RhIn2 (Fddd)

The starting structure is a calculated one from the Alexandria database (agm002180722).

The geometry is from r2SCAN (VASP, 450 eV cutoff) under symmetry constraints. Values from PBEsol (Quantum ESPRESSO) and the machine-learned potential PET-MAD-S 1.6 follow a separate relaxation.

Computing times, on virtual CPUs of a shared AMD EPYC server
Method | k-points | One run
r2SCAN (VASP) | 7×7×7 | not given
r2SCAN (GPAW) | 7×7×7 | 34 min on 8 CPUs
PBEsol (Quantum ESPRESSO) | 7×7×7 | not given
PET-MAD-S 1.6 | n/a | under 1 s on 1 CPU
One run is the wall time to compute the 12-atom cell from scratch, at fixed geometry with those k-points, plus any analysis of its bands, orbitals and charges, which differs between methods.

The density of states is a broadened average over interpolated bands, and can be 20% or more from the value at the Fermi level itself.

The crystal is orthorhombic (Fddd). Its primitive cell in extended XYZ format, in Å:
12
Lattice="5.3118 0 0 -2.6559 -4.9711 0 -2.6559 0 -9.0255" pbc="T T T"
Rh -1.328 -2.486 -2.162
Rh 2.656 0 -2.351
Rh -1.328 -2.486 -6.863
Rh 0 0 -6.675
In -1.328 -0.952 -4.513
In 2.656 -1.533 0
In -1.328 -4.019 -4.513
In 0 -3.438 0
In 1.328 -2.486 -6.111
In 2.656 0 -7.427
In 1.328 -2.486 -2.914
In 0 0 -1.598

At 0 K, PET-MAD-S 1.6 finds no imaginary vibration in a supercell of 48 atoms.

Property | Method and value
Formation energy (eV/atom) | r2SCAN gives −0.410, PBEsol gives −0.369, PET-MAD-S 1.6 gives −0.435
Volume per atom (Å³) | r2SCAN gives 19.86, PBEsol gives 19.21, PET-MAD-S 1.6 gives 19.63
Bulk modulus (GPa) | PET-MAD-S 1.6 gives 94
Density of states within 0.4 eV of E_F (states/eV per atom) | r2SCAN gives 0.48, PBEsol gives 0.49

It has no band gap in r2SCAN.